Relaxed structures: Cd3BeS2Se2

In Cd3BeS2Se2, one Be atom in 4 was replaced by Cu, Ga or In. All runs used one cell of 32 atoms, in which the atoms and the lattice relaxed.

Cd3BeS2Se2 (Cmm2), relaxed in r2SCAN:
{"group": "Cmm2", "cell": {"a": 8.067, "b": 8.201, "c": 5.742}, "sites": [["Be", "2a", 0, 0, 0.0195], ["Cd", "2b", 0, 0.5, 0.003], ["Cd", "4c", 0.25, 0.25, 0.4859], ["S", "4d", 0.2223, 0, 0.2242], ["Se", "4e", 0, 0.2225, 0.7786]]}

Cd3BeS2Se2 (Cmm2), relaxed in r2SCAN+rVV10:
{"group": "Cmm2", "cell": {"a": 8.029, "b": 8.166, "c": 5.716}, "sites": [["Be", "2a", 0, 0, 0.0192], ["Cd", "2b", 0, 0.5, 0.0033], ["Cd", "4c", 0.25, 0.25, 0.4858], ["S", "4d", 0.2223, 0, 0.2243], ["Se", "4e", 0, 0.2224, 0.7787]]}

Cu substituting for Be in Cd3BeS2Se2 (Cmm2), 1 in 4, relaxed in r2SCAN:
{"group": "Fmm2", "cell": {"a": 16.197, "b": 16.434, "c": 11.542}, "sites": [["Be", "4a", 0, 0, 0.4913], ["Be", "8b", 0.25, 0.25, 0.4908], ["Cd", "8c", 0, 0.2485, 0.4995], ["Cd", "8d", 0.2473, 0, 0.4969], ["Cd", "16e", 0.125, 0.1262, 0.2592], ["Cd", "16e", 0.1271, 0.1258, 0.7552], ["Cu", "4a", 0, 0, 0.9856], ["S", "8d", 0.1097, 0, 0.3877], ["S", "8d", 0.1198, 0, 0.8803], ["S", "16e", 0.139, 0.2493, 0.8892], ["Se", "8c", 0, 0.1106, 0.6128], ["Se", "8c", 0, 0.1163, 0.1165], ["Se", "16e", 0.2485, 0.1386, 0.1098]]}

Cu substituting for Be in Cd3BeS2Se2 (Cmm2), 1 in 4, relaxed in PBEsol:
{"group": "Fmm2", "cell": {"a": 16.054, "b": 16.289, "c": 11.445}, "sites": [["Be", "4a", 0, 0, 0.4914], ["Be", "8b", 0.25, 0.25, 0.4908], ["Cd", "8c", 0, 0.2486, 0.5], ["Cd", "8d", 0.2475, 0, 0.4964], ["Cd", "16e", 0.1246, 0.1265, 0.2594], ["Cd", "16e", 0.1273, 0.1256, 0.7554], ["Cu", "4a", 0, 0, 0.9848], ["S", "8d", 0.1099, 0, 0.3874], ["S", "8d", 0.1195, 0, 0.8805], ["S", "16e", 0.1386, 0.2492, 0.8892], ["Se", "8c", 0, 0.1104, 0.613], ["Se", "8c", 0, 0.1155, 0.116], ["Se", "16e", 0.2483, 0.1386, 0.1098]]}

Cu substituting for Be in Cd3BeS2Se2 (Cmm2), 1 in 4, relaxed in r2SCAN+rVV10:
{"group": "Fmm2", "cell": {"a": 16.118, "b": 16.368, "c": 11.485}, "sites": [["Be", "4a", 0, 0, 0.4914], ["Be", "8b", 0.25, 0.25, 0.4909], ["Cd", "8c", 0, 0.2486, 0.4995], ["Cd", "8d", 0.2474, 0, 0.4972], ["Cd", "16e", 0.125, 0.1261, 0.2593], ["Cd", "16e", 0.127, 0.1259, 0.7554], ["Cu", "4a", 0, 0, 0.985], ["S", "8d", 0.1097, 0, 0.3876], ["S", "8d", 0.1198, 0, 0.8802], ["S", "16e", 0.1389, 0.2494, 0.8892], ["Se", "8c", 0, 0.1106, 0.6128], ["Se", "8c", 0, 0.116, 0.1162], ["Se", "16e", 0.2484, 0.1387, 0.1098]]}

Ga substituting for Be in Cd3BeS2Se2 (Cmm2), 1 in 4, relaxed in r2SCAN:
{"group": "Fmm2", "cell": {"a": 16.322, "b": 16.524, "c": 11.602}, "sites": [["Be", "4a", 0, 0, 0.4914], ["Be", "8b", 0.25, 0.25, 0.4911], ["Cd", "8c", 0, 0.2457, 0.4945], ["Cd", "8d", 0.2446, 0, 0.4984], ["Cd", "16e", 0.127, 0.1284, 0.7522], ["Cd", "16e", 0.1282, 0.1259, 0.2618], ["Ga", "4a", 0, 0, 0.9917], ["S", "8d", 0.1087, 0, 0.3875], ["S", "8d", 0.1211, 0, 0.8785], ["S", "16e", 0.1397, 0.249, 0.8898], ["Se", "8c", 0, 0.1104, 0.6125], ["Se", "8c", 0, 0.1203, 0.12], ["Se", "16e", 0.2483, 0.1386, 0.1092]]}

Ga substituting for Be in Cd3BeS2Se2 (Cmm2), 1 in 4, relaxed in PBEsol:
{"group": "Fmm2", "cell": {"a": 16.184, "b": 16.385, "c": 11.507}, "sites": [["Be", "4a", 0, 0, 0.4915], ["Be", "8b", 0.25, 0.25, 0.4911], ["Cd", "8c", 0, 0.2455, 0.4943], ["Cd", "8d", 0.2447, 0, 0.4983], ["Cd", "16e", 0.1271, 0.1284, 0.7522], ["Cd", "16e", 0.1283, 0.1259, 0.2621], ["Ga", "4a", 0, 0, 0.9917], ["S", "8d", 0.109, 0, 0.3874], ["S", "8d", 0.1216, 0, 0.878], ["S", "16e", 0.1394, 0.2489, 0.8896], ["Se", "8c", 0, 0.1102, 0.6125], ["Se", "8c", 0, 0.1208, 0.1206], ["Se", "16e", 0.2481, 0.1387, 0.1091]]}

Ga substituting for Be in Cd3BeS2Se2 (Cmm2), 1 in 4, relaxed in r2SCAN+rVV10:
{"group": "Fmm2", "cell": {"a": 16.245, "b": 16.451, "c": 11.546}, "sites": [["Be", "4a", 0, 0, 0.4917], ["Be", "8b", 0.25, 0.25, 0.4912], ["Cd", "8c", 0, 0.2457, 0.494], ["Cd", "8d", 0.2446, 0, 0.4983], ["Cd", "16e", 0.1269, 0.1285, 0.7523], ["Cd", "16e", 0.1283, 0.1258, 0.2619], ["Ga", "4a", 0, 0, 0.9918], ["S", "8d", 0.1087, 0, 0.3876], ["S", "8d", 0.121, 0, 0.8785], ["S", "16e", 0.1397, 0.249, 0.8898], ["Se", "8c", 0, 0.1104, 0.6124], ["Se", "8c", 0, 0.1203, 0.12], ["Se", "16e", 0.2482, 0.1386, 0.1091]]}

In substituting for Be in Cd3BeS2Se2 (Cmm2), 1 in 4, relaxed in r2SCAN:
{"group": "Fmm2", "cell": {"a": 16.412, "b": 16.574, "c": 11.649}, "sites": [["Be", "4a", 0, 0, 0.4919], ["Be", "8b", 0.25, 0.25, 0.4912], ["Cd", "8c", 0, 0.2437, 0.494], ["Cd", "8d", 0.2416, 0, 0.4994], ["Cd", "16e", 0.1282, 0.13, 0.7497], ["Cd", "16e", 0.1298, 0.1265, 0.2641], ["In", "4a", 0, 0, 0.9894], ["S", "8d", 0.1077, 0, 0.3876], ["S", "8d", 0.1322, 0, 0.8689], ["S", "16e", 0.1399, 0.2486, 0.8907], ["Se", "8c", 0, 0.1097, 0.6134], ["Se", "8c", 0, 0.1283, 0.129], ["Se", "16e", 0.2474, 0.1388, 0.1084]]}

In substituting for Be in Cd3BeS2Se2 (Cmm2), 1 in 4, relaxed in PBEsol:
{"group": "Fmm2", "cell": {"a": 16.267, "b": 16.434, "c": 11.555}, "sites": [["Be", "4a", 0, 0, 0.492], ["Be", "8b", 0.25, 0.25, 0.4911], ["Cd", "8c", 0, 0.2435, 0.4936], ["Cd", "8d", 0.2418, 0, 0.4992], ["Cd", "16e", 0.1282, 0.13, 0.7498], ["Cd", "16e", 0.1299, 0.1265, 0.2644], ["In", "4a", 0, 0, 0.9904], ["S", "8d", 0.108, 0, 0.3874], ["S", "8d", 0.1317, 0, 0.8691], ["S", "16e", 0.1397, 0.2485, 0.8905], ["Se", "8c", 0, 0.1095, 0.6134], ["Se", "8c", 0, 0.1286, 0.1292], ["Se", "16e", 0.2474, 0.1389, 0.1083]]}

In substituting for Be in Cd3BeS2Se2 (Cmm2), 1 in 4, relaxed in r2SCAN+rVV10:
{"group": "Fmm2", "cell": {"a": 16.332, "b": 16.498, "c": 11.592}, "sites": [["Be", "4a", 0, 0, 0.4922], ["Be", "8b", 0.25, 0.25, 0.4913], ["Cd", "8c", 0, 0.2437, 0.4933], ["Cd", "8d", 0.2415, 0, 0.4999], ["Cd", "16e", 0.128, 0.1303, 0.7497], ["Cd", "16e", 0.13, 0.1262, 0.2642], ["In", "4a", 0, 0, 0.9892], ["S", "8d", 0.1077, 0, 0.3878], ["S", "8d", 0.1324, 0, 0.8687], ["S", "16e", 0.1399, 0.2487, 0.8907], ["Se", "8c", 0, 0.1097, 0.6133], ["Se", "8c", 0, 0.1284, 0.1291], ["Se", "16e", 0.2474, 0.1389, 0.1084]]}
